Relaxed structures: CaCuF4

In CaCuF4, one F atom in 16 was replaced by O or S. All runs used one cell of 24 atoms, in which the atoms and the lattice relaxed.

O substituting for F in CaCuF4 (I4/mcm), 1 in 16, spin-polarized, relaxed in PBE (VASP):
24
Lattice="2.7531 2.7531 -5.2369 2.679 2.679 5.1592 5.5334 -5.5334 0" pbc="T T T"
F 4.507 1.74 -3.936
F 6.315 -1.985 -3.821
Ca 5.472 -0.01 -2.653
Ca 2.756 2.705 -2.653
F 7.336 -0.964 -1.576
F 6.465 1.736 -1.381
F 4.503 3.698 -1.381
F 6.558 -3.679 -1.297
F 4.621 -1.742 -1.297
F 3.746 0.979 -1.346
Cu 8.137 -0.163 -0.076
Cu 5.452 2.685 -0.05
Cu 2.753 -0.013 -0.016
Cu 5.72 -2.58 0.065
O 7.085 -1.216 0.983
F 3.692 0.925 1.345
F 6.402 1.698 1.303
F 4.464 3.635 1.303
F 6.452 -3.818 1.351
F 4.483 -1.848 1.351
Ca 8.219 -2.796 2.57
Ca 5.504 -0.081 2.57
F 4.491 1.724 3.785
F 6.454 -1.846 3.926

S substituting for F in CaCuF4 (I4/mcm), 1 in 16, spin-polarized, relaxed in PBE (VASP):
24
Lattice="2.834 2.834 -5.3853 2.6407 2.6407 5.1807 5.6748 -5.6748 0" pbc="T T T"
F 6.546 -1.966 -4.083
F 4.621 1.783 -3.996
Ca 5.567 -0.03 -2.733
Ca 2.807 2.729 -2.733
F 7.6 -0.912 -1.884
F 6.72 -3.814 -1.433
F 4.699 -1.792 -1.433
F 6.567 1.739 -1.433
F 4.576 3.729 -1.433
F 3.803 0.966 -1.298
Cu 8.418 -0.094 -0.407
Cu 5.497 2.66 -0.089
Cu 5.676 -2.837 -0.024
Cu 2.801 -0.037 0.051
S 7.179 -1.333 0.814
F 6.552 -4.065 1.319
F 4.447 -1.96 1.319
F 6.419 1.683 1.288
F 4.52 3.582 1.288
F 3.719 0.882 1.427
Ca 5.446 -0.076 2.658
Ca 2.761 2.609 2.658
F 6.68 -1.832 3.815
F 4.499 1.661 3.885
